Relaxed structures: PbO

In PbO, every Pb atom was replaced by Sr, Sn or Ba. Each began in the structure of PbO, and the atoms and the lattice relaxed within its symmetry.

BaO (P4/nmm), held on the lattice of PbO, relaxed in rev-vdW-DF2 (VASP):
{"group": "P4/nmm", "origin": 2, "cell": {"a": 4.033, "c": 5.04}, "sites": [["Ba", "2c", 0.25, 0.25, 0.7366], ["O", "2a", 0.25, 0.75, 0]]}
